Relaxed structures: Y2Si2O7

In Y2Si2O7, a fraction x of the Si atoms was replaced by Ge. Every composition used one cell of 11 atoms with 2 of these sites, and the atoms and the lattice relaxed.

Y2Si2O7 (C2/m), relaxed in TPSS (VASP):
{"group": "C2/m", "cell": {"a": 6.895, "b": 9.049, "c": 4.761, "beta": 101.77}, "sites": [["O", "2c", 0, 0, 0.5], ["O", "4i", 0.1188, 0.5, 0.2859], ["O", "8j", 0.2353, 0.1492, 0.2208], ["Si", "4i", 0.2184, 0, 0.4115], ["Y", "4g", 0, 0.3072, 0]]}

Y2SiGeO7 (Cm), relaxed in TPSS (VASP):
{"group": "Cm", "cell": {"a": 6.95, "b": 9.119, "c": 4.868, "beta": 101.91}, "sites": [["Ge", "2a", 0.276, 0.5, 0.5907], ["O", "2a", 0.0114, 0, 0.5079], ["O", "2a", 0.1119, 0.5, 0.2658], ["O", "2a", 0.3918, 0, 0.7054], ["O", "4b", 0.2352, 0.1485, 0.2209], ["O", "4b", 0.2588, 0.3403, 0.7867], ["Si", "2a", 0.2243, 0, 0.4116], ["Y", "4b", 0.4982, 0.1935, 0.0017]]}

Y2Ge2O7 (C2/m), relaxed in PBEsol (VASP):
{"group": "C2/m", "cell": {"a": 6.964, "b": 9.118, "c": 4.958, "beta": 102.08}, "sites": [["Ge", "4i", 0.2303, 0, 0.4094], ["O", "2c", 0, 0, 0.5], ["O", "4i", 0.0993, 0.5, 0.275], ["O", "8j", 0.2401, 0.1591, 0.2121], ["Y", "4g", 0, 0.3059, 0]]}
